Relaxed structures: LiBr

In LiBr, a fraction x of the Li atoms was replaced by Cs. Every composition used one cell of 8 atoms with 4 of these sites, and the atoms and the lattice relaxed.

LiBr (Fm-3m), relaxed in LDA (GPAW):
{"group": "Fm-3m", "cell": {"a": 5.331}, "sites": [["Br", "4b", 0, 0, 0.5], ["Li", "4a", 0, 0, 0]]}

LiBr (Fm-3m), relaxed in AM05 (SIESTA):
{"group": "Fm-3m", "cell": {"a": 5.497}, "sites": [["Br", "4b", 0, 0, 0.5], ["Li", "4a", 0, 0, 0]]}

CsLi3Br4 (Pm-3m), unstable to distortion according to a learned potential, relaxed in LDA (GPAW):
{"group": "Pm-3m", "cell": {"a": 6.19}, "sites": [["Br", "1b", 0.5, 0.5, 0.5], ["Br", "3d", 0, 0, 0.5], ["Cs", "1a", 0, 0, 0], ["Li", "3c", 0, 0.5, 0.5]]}

CsLi3Br4 (Pm-3m), unstable to distortion according to a learned potential, relaxed in AM05 (SIESTA):
{"group": "Pm-3m", "cell": {"a": 6.364}, "sites": [["Br", "1b", 0.5, 0.5, 0.5], ["Br", "3d", 0, 0, 0.5], ["Cs", "1a", 0, 0, 0], ["Li", "3c", 0, 0.5, 0.5]]}

CsLiBr2 (P4/mmm), relaxed in PBEsol (VASP):
{"group": "P4/mmm", "cell": {"a": 4.749, "c": 6.696}, "sites": [["Br", "1b", 0, 0, 0.5], ["Br", "1c", 0.5, 0.5, 0], ["Cs", "1a", 0, 0, 0], ["Li", "1d", 0.5, 0.5, 0.5]]}

CsLiBr2 (P4/mmm), relaxed in LDA (GPAW):
{"group": "P4/mmm", "cell": {"a": 4.665, "c": 6.576}, "sites": [["Br", "1b", 0, 0, 0.5], ["Br", "1c", 0.5, 0.5, 0], ["Cs", "1a", 0, 0, 0], ["Li", "1d", 0.5, 0.5, 0.5]]}

CsLiBr2 (P4/mmm), relaxed in AM05 (SIESTA):
{"group": "P4/mmm", "cell": {"a": 4.803, "c": 6.778}, "sites": [["Br", "1b", 0, 0, 0.5], ["Br", "1c", 0.5, 0.5, 0], ["Cs", "1a", 0, 0, 0], ["Li", "1d", 0.5, 0.5, 0.5]]}

Cs3LiBr4 (Pm-3m), unstable to distortion according to a learned potential, relaxed in LDA (GPAW):
{"group": "Pm-3m", "cell": {"a": 6.845}, "sites": [["Br", "1a", 0, 0, 0], ["Br", "3c", 0, 0.5, 0.5], ["Cs", "3d", 0, 0, 0.5], ["Li", "1b", 0.5, 0.5, 0.5]]}

Cs3LiBr4 (Pm-3m), unstable to distortion according to a learned potential, relaxed in AM05 (SIESTA):
{"group": "Pm-3m", "cell": {"a": 7.073}, "sites": [["Br", "1a", 0, 0, 0], ["Br", "3c", 0, 0.5, 0.5], ["Cs", "3d", 0, 0, 0.5], ["Li", "1b", 0.5, 0.5, 0.5]]}

CsBr (Fm-3m), relaxed in AM05 (SIESTA):
{"group": "Fm-3m", "cell": {"a": 7.284}, "sites": [["Br", "4b", 0, 0, 0.5], ["Cs", "4a", 0, 0, 0]]}
